Relaxed structures: TiCo6Ge6

Biaxial strain was applied to TiCo6Ge6 in the (11-20) plane. Positive strain is tensile. Indices refer to the conventional cell of the ordered crystal (P6/mmm). The atoms and the rest of the lattice relaxed, so that the only stress is the imposed one.

TiCo6Ge6 (P6/mmm), -1.2% biaxial strain in the (11-20) plane, relaxed in PBEsol (GPAW):
{"group": "Cmmm", "cell": {"a": 5.003, "b": 8.49, "c": 7.551}, "sites": [["Co", "4l", 0, 0.5, 0.2489], ["Co", "8m", 0.25, 0.25, 0.2487], ["Ge", "4i", 0, 0.3331, 0], ["Ge", "4j", 0, 0.333, 0.5], ["Ge", "4k", 0, 0, 0.3341], ["Ti", "2a", 0, 0, 0]]}

TiCo6Ge6 (P6/mmm), -2.4% biaxial strain in the (11-20) plane, relaxed in PBEsol (GPAW):
{"group": "Cmmm", "cell": {"a": 5.049, "b": 8.387, "c": 7.459}, "sites": [["Co", "4l", 0, 0.5, 0.249], ["Co", "8m", 0.25, 0.25, 0.2486], ["Ge", "4i", 0, 0.3328, 0], ["Ge", "4j", 0, 0.3325, 0.5], ["Ge", "4k", 0, 0, 0.3343], ["Ti", "2a", 0, 0, 0]]}

TiCo6Ge6 (P6/mmm), -3.6% biaxial strain in the (11-20) plane, relaxed in PBEsol (GPAW):
{"group": "Cmmm", "cell": {"a": 5.101, "b": 8.284, "c": 7.367}, "sites": [["Co", "4l", 0, 0.5, 0.2492], ["Co", "8m", 0.25, 0.25, 0.2484], ["Ge", "4i", 0, 0.3323, 0], ["Ge", "4j", 0, 0.3319, 0.5], ["Ge", "4k", 0, 0, 0.3345], ["Ti", "2a", 0, 0, 0]]}

TiCo6Ge6 (P6/mmm), -3.6% biaxial strain in the (11-20) plane, other dimensions held, relaxed in PBEsol (GPAW):
{"group": "Cmmm", "cell": {"a": 4.961, "b": 8.284, "c": 7.367}, "sites": [["Co", "4l", 0, 0.5, 0.2492], ["Co", "8m", 0.25, 0.25, 0.2483], ["Ge", "4i", 0, 0.3329, 0], ["Ge", "4j", 0, 0.3323, 0.5], ["Ge", "4k", 0, 0, 0.3347], ["Ti", "2a", 0, 0, 0]]}
